Crystal record: Hf2HgI2Br2 (C2/m)

Hf2HgI2Br2 was built from Ti2HgBr4 (C2/m) by replacing 50% of the Br by I in an ordered pattern, then replacing Ti by Hf.

How was it computed?
The geometry is from r2SCAN (our DFT code, 500 eV cutoff) under symmetry constraints. Values from the hybrid HSE06 (our DFT code) and PBEsol (our DFT code) follow a separate relaxation.

Computing times, on virtual CPUs of a shared AMD EPYC server
Method | k-points | One run
r2SCAN (our DFT code) | 7×4×7 | 2.1 min on 1 CPU
r2SCAN (VASP) | 7×4×7 | not given
PBEsol (our DFT code) | 7×4×7 | 73 s on 1 CPU
r2SCAN+rVV10 (VASP) | 7×4×7 | not given
HISS (our DFT code) | 4×3×4 | 1.9 min on 2 CPUs
HSE06 (our DFT code) | 4×3×4 | 1.7 min on 2 CPUs
One run is the wall time to compute the 7-atom cell from scratch, at fixed geometry with those k-points, plus any analysis of its bands, orbitals and charges, which differs between methods. Semilocal runs correct the energies, forces and stresses of HISS (our DFT code) and HSE06 (our DFT code) for a coarse k-mesh, and a single run's time leaves them out.

Spin-orbit coupling is left out of the properties listed below, though the crystal holds Hg and I. The formation energy's elemental references include the Br2 molecule and the I2 molecule. The HSE06 k-mesh is coarse, which can put its gap about 0.05 eV off.

Where are the atoms?
data_Hf2HgI2Br2
_symmetry_space_group_name_H-M 'C2/m'
_symmetry_Int_Tables_number 12
_cell_length_a 19.571
_cell_length_b 3.579
_cell_length_c 6.529
_cell_angle_alpha 90
_cell_angle_beta 95.76
_cell_angle_gamma 90
loop_
_atom_site_label
_atom_site_fract_x
_atom_site_fract_y
_atom_site_fract_z
Hf1 0.2526 0 0.3107
I1 0.1341 0 0.5459
Br1 0.6748 0 0.054
Hg1 0 0 0

What is known of its stability?
At 0 K, r2SCAN finds no imaginary vibration at the zone centre, though PBEsol finds a vibration that is very soft or unstable.

What does the calculation predict?
Property | r2SCAN | HSE06 | PBEsol
Band gap (eV) | 0.90 | 1.24 | 0.66
Formation energy (eV/atom) | −1.007 | −0.953 | −0.943
Volume per atom (Å³) | 32.50 | 35.85 | 30.66
Bulk modulus (GPa) | n/a | n/a | 16
Harmonic-mean electron mass (m_e) | n/a | n/a | 0.427
Harmonic-mean hole mass (m_e) | n/a | 1.03 | n/a

In r2SCAN the gap is nearly direct; the valence edge is mainly Hf d; the conduction edge is mainly Hf d. Local-orbital LDA in the program SIESTA disagrees on the volume per atom, giving 27.12 Å³. rMS-RPBEl in the program VASP has no result, as its relaxation didn't settle in 14 steps.